Relaxed structures: In3AlP2Sb2

The Al and In atoms of In3AlP2Sb2 were arranged in different patterns on the sites that they share. All patterns used one cell of 16 atoms with 8 of these sites, and the atoms and the lattice relaxed.

In3AlP2Sb2 (C2), relaxed in PBEsol (VASP):
{"group": "C2", "cell": {"a": 12.176, "b": 12.187, "c": 8.63, "beta": 134.85}, "sites": [["Al", "4c", 0.0151, 0.8754, 0.2809], ["In", "4c", 0.0151, 0.3742, 0.2796], ["In", "4c", 0.238, 0.1251, 0.7269], ["In", "4c", 0.2404, 0.6251, 0.7297], ["P", "2b", 0, 0.5012, 0.5], ["P", "2b", 0, 0.9909, 0.5], ["P", "4c", 0.2391, 0.7542, 0.4897], ["Sb", "2a", 0, 0.4983, 0], ["Sb", "2a", 0, 0.9895, 0], ["Sb", "4c", 0.2413, 0.7562, 0.9914]]}
